Relaxed structures: BeZn4S4Te

A uniaxial stress strained BeZn4S4Te along [11-20]. Positive strain is tensile. Indices refer to the conventional cell of the ordered crystal (R3m). The atoms and the rest of the lattice relaxed, so that the only stress is the imposed one.

BeZn4S4Te (R3m), relaxed in HSE06 (our DFT code):
{"group": "R3m", "cell": {"a": 3.862, "c": 47.585}, "sites": [["Be", "3a", 0, 0, 0.9961], ["S", "3a", 0, 0, 0.2203], ["S", "3a", 0, 0, 0.4879], ["S", "3a", 0, 0, 0.6751], ["S", "3a", 0, 0, 0.9524], ["Te", "3a", 0, 0, 0.0828], ["Zn", "3a", 0, 0, 0.1381], ["Zn", "3a", 0, 0, 0.2695], ["Zn", "3a", 0, 0, 0.5372], ["Zn", "3a", 0, 0, 0.7239]]}

BeZn4S4Te (R3m), relaxed in HISS (our DFT code):
{"group": "R3m", "cell": {"a": 3.842, "c": 47.32}, "sites": [["Be", "3a", 0, 0, 0.9961], ["S", "3a", 0, 0, 0.2202], ["S", "3a", 0, 0, 0.4879], ["S", "3a", 0, 0, 0.6753], ["S", "3a", 0, 0, 0.9522], ["Te", "3a", 0, 0, 0.0829], ["Zn", "3a", 0, 0, 0.1382], ["Zn", "3a", 0, 0, 0.2694], ["Zn", "3a", 0, 0, 0.5371], ["Zn", "3a", 0, 0, 0.724]]}

BeZn4S4Te (R3m), -1.2% uniaxial strain along [11-20], relaxed in HSE06 (our DFT code):
{"group": "Cm", "cell": {"a": 6.72, "b": 3.816, "c": 16.049, "beta": 97.99}, "sites": [["Be", "2a", 0.4991, 0.5, 0.0117], ["S", "2a", 0.0166, 0.5, 0.5363], ["S", "2a", 0.0454, 0, 0.1426], ["S", "2a", 0.2803, 0.5, 0.3389], ["S", "2a", 0.322, 0, 0.9745], ["Te", "2a", 0.4183, 0.5, 0.7514], ["Zn", "2a", 0.2305, 0.5, 0.1916], ["Zn", "2a", 0.2745, 0, 0.8285], ["Zn", "2a", 0.3643, 0.5, 0.5858], ["Zn", "2a", 0.4656, 0, 0.3887]]}

BeZn4S4Te (R3m), -1.2% uniaxial strain along [11-20], relaxed in r2SCAN (our DFT code):
{"group": "Cm", "cell": {"a": 6.693, "b": 3.801, "c": 15.968, "beta": 97.99}, "sites": [["Be", "2a", 0.0008, 0, 0.9884], ["S", "2a", 0.1784, 0.5, 0.0262], ["S", "2a", 0.2195, 0, 0.6606], ["S", "2a", 0.4542, 0.5, 0.8565], ["S", "2a", 0.4834, 0, 0.4638], ["Te", "2a", 0.0818, 0, 0.249], ["Zn", "2a", 0.0344, 0.5, 0.6112], ["Zn", "2a", 0.1358, 0, 0.4145], ["Zn", "2a", 0.2257, 0.5, 0.172], ["Zn", "2a", 0.2693, 0, 0.8077]]}

BeZn4S4Te (R3m), -1.2% uniaxial strain along [11-20], relaxed in PBEsol (VASP):
{"group": "Cm", "cell": {"a": 6.647, "b": 3.775, "c": 15.877, "beta": 97.98}, "sites": [["Be", "2a", 0.0005, 0, 0.9891], ["S", "2a", 0.1786, 0.5, 0.0255], ["S", "2a", 0.2196, 0, 0.6607], ["S", "2a", 0.4542, 0.5, 0.8567], ["S", "2a", 0.4833, 0, 0.4638], ["Te", "2a", 0.0821, 0, 0.2492], ["Zn", "2a", 0.0344, 0.5, 0.6113], ["Zn", "2a", 0.1358, 0, 0.4145], ["Zn", "2a", 0.2258, 0.5, 0.1713], ["Zn", "2a", 0.2691, 0, 0.8079]]}

BeZn4S4Te (R3m), -1.2% uniaxial strain along [11-20], relaxed in HISS (our DFT code):
{"group": "Cm", "cell": {"a": 6.685, "b": 3.795, "c": 15.96, "beta": 98.0}, "sites": [["Be", "2a", 0.4992, 0.5, 0.0117], ["S", "2a", 0.0165, 0.5, 0.5362], ["S", "2a", 0.0456, 0, 0.1431], ["S", "2a", 0.2804, 0.5, 0.3391], ["S", "2a", 0.3219, 0, 0.974], ["Te", "2a", 0.4182, 0.5, 0.7512], ["Zn", "2a", 0.2306, 0.5, 0.1919], ["Zn", "2a", 0.2743, 0, 0.8282], ["Zn", "2a", 0.3642, 0.5, 0.5857], ["Zn", "2a", 0.4656, 0, 0.3888]]}

BeZn4S4Te (R3m), -2.4% uniaxial strain along [11-20], relaxed in HSE06 (our DFT code):
{"group": "Cm", "cell": {"a": 6.751, "b": 3.769, "c": 16.08, "beta": 97.99}, "sites": [["Be", "2a", 0.4944, 0.5, 0.0118], ["S", "2a", 0.0209, 0.5, 0.5361], ["S", "2a", 0.0433, 0, 0.1424], ["S", "2a", 0.2808, 0.5, 0.3387], ["S", "2a", 0.3193, 0, 0.9744], ["Te", "2a", 0.4196, 0.5, 0.7512], ["Zn", "2a", 0.2306, 0.5, 0.1918], ["Zn", "2a", 0.273, 0, 0.8288], ["Zn", "2a", 0.3665, 0.5, 0.5861], ["Zn", "2a", 0.4683, 0, 0.3889]]}

BeZn4S4Te (R3m), -2.4% uniaxial strain along [11-20], relaxed in PBEsol (our DFT code):
{"group": "Cm", "cell": {"a": 6.674, "b": 3.727, "c": 15.903, "beta": 97.94}, "sites": [["Be", "2a", 0.4958, 0.5, 0.0111], ["S", "2a", 0.0207, 0.5, 0.536], ["S", "2a", 0.0438, 0, 0.1431], ["S", "2a", 0.2809, 0.5, 0.3391], ["S", "2a", 0.3184, 0, 0.9742], ["Te", "2a", 0.4191, 0.5, 0.7506], ["Zn", "2a", 0.2311, 0.5, 0.1923], ["Zn", "2a", 0.2725, 0, 0.829], ["Zn", "2a", 0.3659, 0.5, 0.5857], ["Zn", "2a", 0.4683, 0, 0.3889]]}

BeZn4S4Te (R3m), -2.4% uniaxial strain along [11-20], relaxed in r2SCAN (our DFT code):
{"group": "Cm", "cell": {"a": 6.724, "b": 3.755, "c": 15.998, "beta": 97.98}, "sites": [["Be", "2a", 0.4948, 0.5, 0.0116], ["S", "2a", 0.0208, 0.5, 0.536], ["S", "2a", 0.0437, 0, 0.1433], ["S", "2a", 0.281, 0.5, 0.3392], ["S", "2a", 0.3188, 0, 0.9736], ["Te", "2a", 0.4193, 0.5, 0.7508], ["Zn", "2a", 0.2309, 0.5, 0.1925], ["Zn", "2a", 0.2727, 0, 0.8283], ["Zn", "2a", 0.3663, 0.5, 0.5858], ["Zn", "2a", 0.4683, 0, 0.389]]}

BeZn4S4Te (R3m), -2.4% uniaxial strain along [11-20], relaxed in HISS (our DFT code):
{"group": "Cm", "cell": {"a": 6.716, "b": 3.749, "c": 15.991, "beta": 97.99}, "sites": [["Be", "2a", 0.0055, 0, 0.9882], ["S", "2a", 0.1807, 0.5, 0.0261], ["S", "2a", 0.219, 0, 0.661], ["S", "2a", 0.4564, 0.5, 0.8571], ["S", "2a", 0.4793, 0, 0.4639], ["Te", "2a", 0.0806, 0, 0.249], ["Zn", "2a", 0.0316, 0.5, 0.611], ["Zn", "2a", 0.1337, 0, 0.4141], ["Zn", "2a", 0.2273, 0.5, 0.1716], ["Zn", "2a", 0.2692, 0, 0.8079]]}

BeZn4S4Te (R3m), -3.6% uniaxial strain along [11-20], relaxed in HSE06 (our DFT code):
{"group": "Cm", "cell": {"a": 6.783, "b": 3.723, "c": 16.111, "beta": 97.98}, "sites": [["Be", "2a", 0.4898, 0.5, 0.0118], ["S", "2a", 0.025, 0.5, 0.5359], ["S", "2a", 0.0412, 0, 0.1422], ["S", "2a", 0.2813, 0.5, 0.3385], ["S", "2a", 0.3167, 0, 0.9742], ["Te", "2a", 0.4208, 0.5, 0.751], ["Zn", "2a", 0.2308, 0.5, 0.192], ["Zn", "2a", 0.2716, 0, 0.829], ["Zn", "2a", 0.3685, 0.5, 0.5863], ["Zn", "2a", 0.471, 0, 0.3891]]}

BeZn4S4Te (R3m), -3.6% uniaxial strain along [11-20], relaxed in PBEsol (our DFT code):
{"group": "Cm", "cell": {"a": 6.705, "b": 3.681, "c": 15.942, "beta": 97.91}, "sites": [["Be", "2a", 0.4923, 0.5, 0.0112], ["S", "2a", 0.0246, 0.5, 0.5358], ["S", "2a", 0.042, 0, 0.1428], ["S", "2a", 0.2814, 0.5, 0.3389], ["S", "2a", 0.3154, 0, 0.9742], ["Te", "2a", 0.4201, 0.5, 0.7504], ["Zn", "2a", 0.2316, 0.5, 0.1926], ["Zn", "2a", 0.2706, 0, 0.8294], ["Zn", "2a", 0.3676, 0.5, 0.5857], ["Zn", "2a", 0.471, 0, 0.389]]}

BeZn4S4Te (R3m), -3.6% uniaxial strain along [11-20], relaxed in r2SCAN (our DFT code):
{"group": "Cm", "cell": {"a": 6.755, "b": 3.708, "c": 16.028, "beta": 97.96}, "sites": [["Be", "2a", 0.4904, 0.5, 0.0117], ["S", "2a", 0.025, 0.5, 0.5358], ["S", "2a", 0.0417, 0, 0.1431], ["S", "2a", 0.2816, 0.5, 0.339], ["S", "2a", 0.316, 0, 0.9735], ["Te", "2a", 0.4205, 0.5, 0.7506], ["Zn", "2a", 0.2311, 0.5, 0.1926], ["Zn", "2a", 0.2711, 0, 0.8285], ["Zn", "2a", 0.3683, 0.5, 0.586], ["Zn", "2a", 0.4711, 0, 0.3892]]}

BeZn4S4Te (R3m), -3.6% uniaxial strain along [11-20], relaxed in HISS (our DFT code):
{"group": "Cm", "cell": {"a": 6.748, "b": 3.703, "c": 16.021, "beta": 97.99}, "sites": [["Be", "2a", 0.49, 0.5, 0.0118], ["S", "2a", 0.0248, 0.5, 0.5359], ["S", "2a", 0.0415, 0, 0.1427], ["S", "2a", 0.2815, 0.5, 0.3388], ["S", "2a", 0.3167, 0, 0.9738], ["Te", "2a", 0.4205, 0.5, 0.7508], ["Zn", "2a", 0.231, 0.5, 0.1923], ["Zn", "2a", 0.2712, 0, 0.8286], ["Zn", "2a", 0.3682, 0.5, 0.5861], ["Zn", "2a", 0.4712, 0, 0.3892]]}

BeZn4S4Te (R3m), -3.6% uniaxial strain along [11-20], other dimensions held, relaxed in HSE06 (our DFT code):
{"group": "Cm", "cell": {"a": 6.689, "b": 3.723, "c": 16.017, "beta": 98.0}, "sites": [["Be", "2a", 0.4943, 0.5, 0.0115], ["S", "2a", 0.0218, 0.5, 0.5359], ["S", "2a", 0.0431, 0, 0.142], ["S", "2a", 0.281, 0.5, 0.3385], ["S", "2a", 0.3179, 0, 0.9745], ["Te", "2a", 0.4188, 0.5, 0.7507], ["Zn", "2a", 0.2313, 0.5, 0.192], ["Zn", "2a", 0.2721, 0, 0.8294], ["Zn", "2a", 0.367, 0.5, 0.5864], ["Zn", "2a", 0.4693, 0, 0.3891]]}

BeZn4S4Te (R3m), -3.6% uniaxial strain along [11-20], other dimensions held, relaxed in PBEsol (our DFT code):
{"group": "Cm", "cell": {"a": 6.614, "b": 3.681, "c": 15.838, "beta": 98.0}, "sites": [["Be", "2a", 0.4953, 0.5, 0.0108], ["S", "2a", 0.0217, 0.5, 0.5358], ["S", "2a", 0.0435, 0, 0.1427], ["S", "2a", 0.281, 0.5, 0.3388], ["S", "2a", 0.317, 0, 0.9744], ["Te", "2a", 0.4184, 0.5, 0.7501], ["Zn", "2a", 0.2318, 0.5, 0.1925], ["Zn", "2a", 0.2718, 0, 0.8297], ["Zn", "2a", 0.3666, 0.5, 0.586], ["Zn", "2a", 0.4694, 0, 0.3891]]}

BeZn4S4Te (R3m), -3.6% uniaxial strain along [11-20], other dimensions held, relaxed in r2SCAN (our DFT code):
{"group": "Cm", "cell": {"a": 6.663, "b": 3.708, "c": 15.936, "beta": 98.01}, "sites": [["Be", "2a", 0.4945, 0.5, 0.0114], ["S", "2a", 0.0218, 0.5, 0.5358], ["S", "2a", 0.0435, 0, 0.143], ["S", "2a", 0.2812, 0.5, 0.3389], ["S", "2a", 0.3174, 0, 0.9738], ["Te", "2a", 0.4186, 0.5, 0.7503], ["Zn", "2a", 0.2316, 0.5, 0.1926], ["Zn", "2a", 0.2718, 0, 0.8289], ["Zn", "2a", 0.3669, 0.5, 0.5861], ["Zn", "2a", 0.4695, 0, 0.3892]]}

BeZn4S4Te (R3m), -3.6% uniaxial strain along [11-20], other dimensions held, relaxed in HISS (our DFT code):
{"group": "Cm", "cell": {"a": 6.654, "b": 3.703, "c": 15.93, "beta": 98.0}, "sites": [["Be", "2a", 0.4945, 0.5, 0.0115], ["S", "2a", 0.0216, 0.5, 0.5359], ["S", "2a", 0.0434, 0, 0.1425], ["S", "2a", 0.2812, 0.5, 0.3387], ["S", "2a", 0.3179, 0, 0.974], ["Te", "2a", 0.4186, 0.5, 0.7506], ["Zn", "2a", 0.2315, 0.5, 0.1923], ["Zn", "2a", 0.2719, 0, 0.8291], ["Zn", "2a", 0.3667, 0.5, 0.5862], ["Zn", "2a", 0.4695, 0, 0.3892]]}
